Relaxed structures: Sc6ZrSe8

One point defect at a time was put into Sc6ZrSe8: Se vacancy (6-fold site); Se vacancy (5-fold site); Zr interstitial. The perfect cell has 30 atoms. Its lattice was held, and the atoms relaxed.

Sc6ZrSe8 (I4/mmm), relaxed in r2SCAN (our DFT code):
{"group": "I4/mmm", "cell": {"a": 7.677, "c": 10.857}, "sites": [["Sc", "4c", 0, 0.5, 0], ["Sc", "8f", 0.25, 0.25, 0.25], ["Se", "4d", 0, 0.5, 0.25], ["Se", "4e", 0, 0, 0.2553], ["Se", "8h", 0.2452, 0.2452, 0.5], ["Zr", "2a", 0, 0, 0]]}

Sc6ZrSe8 (I4/mmm), relaxed in PBEsol (our DFT code):
{"group": "I4/mmm", "cell": {"a": 7.576, "c": 10.714}, "sites": [["Sc", "4c", 0, 0.5, 0], ["Sc", "8f", 0.25, 0.25, 0.25], ["Se", "4d", 0, 0.5, 0.25], ["Se", "4e", 0, 0, 0.2577], ["Se", "8h", 0.2427, 0.2427, 0.5], ["Zr", "2a", 0, 0, 0]]}

Sc6ZrSe8 (I4/mmm), relaxed in optPBE-vdW (VASP):
{"group": "I4/mmm", "cell": {"a": 7.727, "c": 10.927}, "sites": [["Sc", "4c", 0, 0.5, 0], ["Sc", "8f", 0.25, 0.25, 0.25], ["Se", "4d", 0, 0.5, 0.25], ["Se", "4e", 0, 0, 0.2562], ["Se", "8h", 0.2442, 0.2442, 0.5], ["Zr", "2a", 0, 0, 0]]}

A neutral Se vacancy (6-fold site) in Sc6ZrSe8 (I4/mmm), 30-atom cell, relaxed in r2SCAN (our DFT code):
{"group": "P-4m2", "cell": {"a": 7.677, "c": 10.857}, "sites": [["Sc", "2e", 0, 0, 0.25], ["Sc", "2f", 0.5, 0.5, 0.25], ["Sc", "4h", 0.251, 0.251, 0], ["Sc", "4i", 0.2514, 0.2514, 0.5], ["Se", "1a", 0, 0, 0], ["Se", "1c", 0.5, 0.5, 0.5], ["Se", "1d", 0, 0, 0.5], ["Se", "2g", 0, 0.5, 0.4987], ["Se", "2g", 0, 0.5, 0.9882], ["Se", "8l", 0.2461, 0.2553, 0.7508], ["Zr", "2g", 0, 0.5, 0.2388]]}

A neutral Se vacancy (6-fold site) in Sc6ZrSe8 (I4/mmm), 30-atom cell, relaxed in PBEsol (our DFT code):
{"group": "P-4m2", "cell": {"a": 7.576, "c": 10.714}, "sites": [["Sc", "2e", 0, 0, 0.2503], ["Sc", "2f", 0.5, 0.5, 0.2518], ["Sc", "4h", 0.2494, 0.2494, 0], ["Sc", "4i", 0.251, 0.251, 0.5], ["Se", "1a", 0, 0, 0], ["Se", "1c", 0.5, 0.5, 0.5], ["Se", "1d", 0, 0, 0.5], ["Se", "2g", 0, 0.5, 0.5006], ["Se", "2g", 0, 0.5, 0.9855], ["Se", "8l", 0.2438, 0.2579, 0.7509], ["Zr", "2g", 0, 0.5, 0.2388]]}

A neutral Se vacancy (6-fold site) in Sc6ZrSe8 (I4/mmm), 30-atom cell, relaxed in optPBE-vdW (VASP):
{"group": "P-4m2", "cell": {"a": 7.727, "c": 10.927}, "sites": [["Sc", "2e", 0, 0, 0.2499], ["Sc", "2f", 0.5, 0.5, 0.2481], ["Sc", "4h", 0.2523, 0.2523, 0], ["Sc", "4i", 0.2511, 0.2511, 0.5], ["Se", "1a", 0, 0, 0], ["Se", "1c", 0.5, 0.5, 0.5], ["Se", "1d", 0, 0, 0.5], ["Se", "2g", 0, 0.5, 0.4997], ["Se", "2g", 0, 0.5, 0.9875], ["Se", "8l", 0.2451, 0.2562, 0.7507], ["Zr", "2g", 0, 0.5, 0.2391]]}

A neutral Se vacancy (5-fold site) in Sc6ZrSe8 (I4/mmm), 30-atom cell, relaxed in r2SCAN (our DFT code):
{"group": "P4mm", "cell": {"a": 7.677, "c": 10.857}, "sites": [["Sc", "2c", 0, 0.5, 0.0067], ["Sc", "2c", 0, 0.5, 0.5002], ["Sc", "4d", 0.2451, 0.2451, 0.2427], ["Sc", "4d", 0.2553, 0.2553, 0.7404], ["Se", "1a", 0, 0, 0.7669], ["Se", "1b", 0.5, 0.5, 0.2505], ["Se", "1b", 0.5, 0.5, 0.7636], ["Se", "2c", 0, 0.5, 0.2527], ["Se", "2c", 0, 0.5, 0.7512], ["Se", "4d", 0.243, 0.243, 0.4941], ["Se", "4d", 0.251, 0.251, 0.9952], ["Zr", "1a", 0, 0, 0.0414], ["Zr", "1b", 0.5, 0.5, 0.5094]]}

A neutral Se vacancy (5-fold site) in Sc6ZrSe8 (I4/mmm), 30-atom cell, relaxed in PBEsol (our DFT code):
{"group": "P4mm", "cell": {"a": 7.576, "c": 10.714}, "sites": [["Sc", "2c", 0, 0.5, 0.0056], ["Sc", "2c", 0, 0.5, 0.4992], ["Sc", "4d", 0.25, 0.25, 0.246], ["Sc", "4d", 0.2537, 0.2537, 0.7433], ["Se", "1a", 0, 0, 0.7614], ["Se", "1b", 0.5, 0.5, 0.2459], ["Se", "1b", 0.5, 0.5, 0.7619], ["Se", "2c", 0, 0.5, 0.2519], ["Se", "2c", 0, 0.5, 0.7514], ["Se", "4d", 0.2407, 0.2407, 0.4959], ["Se", "4d", 0.2549, 0.2549, 0.9965], ["Zr", "1a", 0, 0, 0.0257], ["Zr", "1b", 0.5, 0.5, 0.505]]}

A neutral Se vacancy (5-fold site) in Sc6ZrSe8 (I4/mmm), 30-atom cell, relaxed in optPBE-vdW (VASP):
{"group": "P4mm", "cell": {"a": 7.727, "c": 10.927}, "sites": [["Sc", "2c", 0, 0.5, 0.0068], ["Sc", "2c", 0, 0.5, 0.5007], ["Sc", "4d", 0.2447, 0.2447, 0.2427], ["Sc", "4d", 0.2551, 0.2551, 0.7397], ["Se", "1a", 0, 0, 0.7672], ["Se", "1b", 0.5, 0.5, 0.25], ["Se", "1b", 0.5, 0.5, 0.7647], ["Se", "2c", 0, 0.5, 0.2528], ["Se", "2c", 0, 0.5, 0.7516], ["Se", "4d", 0.2419, 0.2419, 0.4938], ["Se", "4d", 0.2516, 0.2516, 0.9951], ["Zr", "1a", 0, 0, 0.0419], ["Zr", "1b", 0.5, 0.5, 0.5092]]}

A neutral Zr interstitial in Sc6ZrSe8 (I4/mmm), 30-atom cell, relaxed in r2SCAN (our DFT code):
31
Lattice="0 5.4285 -5.4285 0 5.4285 5.4285 10.8571 0 0" pbc="T T T"
Sc 2.56 5.277 -2.796
Sc 8.038 5.298 -2.66
Se 10.75 5.337 -2.673
Se 5.324 5.429 -2.714
Se 2.646 8.028 -2.717
Se 8.064 8.03 -2.717
Sc 5.368 2.758 -2.583
Sc 10.799 8.087 -2.641
Se 2.717 0.111 0
Se 5.318 2.475 0
Se 10.767 2.512 0
Sc 2.661 2.812 0
Sc 7.943 2.758 0
Zr 5.426 5.095 0
Se 8.168 5.377 0
Se 2.653 5.457 0
Se 10.654 7.795 0
Se 5.286 8.009 0
Sc 8.075 8.052 0
Zr 2.359 8.326 0
Zr 0.112 10.504 0
Sc 5.36 10.725 0
Se 8.117 10.791 0
Sc 5.368 2.758 2.583
Sc 10.799 8.087 2.641
Sc 8.038 5.298 2.66
Se 10.75 5.337 2.673
Se 5.324 5.429 2.714
Se 2.646 8.028 2.717
Se 8.064 8.03 2.717
Sc 2.56 5.277 2.796

A neutral Zr interstitial in Sc6ZrSe8 (I4/mmm), 30-atom cell, relaxed in PBEsol (our DFT code):
31
Lattice="0 5.3568 -5.3568 0 5.3568 5.3568 10.7135 0 0" pbc="T T T"
Sc 2.536 5.189 -2.748
Se 5.244 5.369 -2.681
Se 2.61 7.901 -2.683
Se 7.959 7.918 -2.68
Sc 5.296 2.729 -2.583
Sc 7.914 5.224 -2.628
Se 10.604 5.271 -2.612
Sc 10.655 7.983 -2.614
Se 2.657 0.13 0
Se 5.246 2.442 0
Se 10.613 2.499 0
Sc 7.854 2.713 0
Sc 2.612 2.794 0
Zr 5.38 5.062 0
Se 8.113 5.304 0
Se 2.608 5.408 0
Se 10.541 7.673 0
Se 5.207 7.867 0
Sc 7.963 7.954 0
Zr 2.378 8.214 0
Zr 0.072 10.381 0
Sc 5.278 10.537 0
Se 8.007 10.659 0
Sc 5.296 2.729 2.583
Sc 7.914 5.224 2.628
Se 10.604 5.271 2.612
Sc 10.655 7.983 2.614
Sc 2.536 5.189 2.748
Se 5.244 5.369 2.681
Se 2.61 7.901 2.683
Se 7.959 7.918 2.68

A neutral Zr interstitial in Sc6ZrSe8 (I4/mmm), 30-atom cell, relaxed in optPBE-vdW (VASP):
31
Lattice="0 5.4636 -5.4636 0 5.4636 5.4636 10.9272 0 0" pbc="T T T"
Sc 2.577 5.295 -2.808
Sc 8.079 5.325 -2.679
Se 10.817 5.376 -2.682
Se 5.352 5.478 -2.731
Se 2.666 8.066 -2.734
Se 8.117 8.077 -2.735
Sc 10.872 8.147 -2.659
Sc 5.405 2.793 -2.61
Se 2.728 0.129 0
Se 5.35 2.476 0
Se 10.833 2.533 0
Sc 8 2.778 0
Sc 2.668 2.859 0
Zr 5.47 5.13 0
Se 8.238 5.414 0
Se 2.666 5.508 0
Se 10.734 7.825 0
Se 5.316 8.039 0
Sc 8.126 8.115 0
Zr 2.388 8.387 0
Zr 0.099 10.567 0
Sc 5.398 10.752 0
Se 8.173 10.867 0
Sc 5.405 2.793 2.61
Sc 8.079 5.325 2.679
Se 10.817 5.376 2.682
Se 5.352 5.478 2.731
Se 2.666 8.066 2.734
Se 8.117 8.077 2.735
Sc 10.872 8.147 2.659
Sc 2.577 5.295 2.808
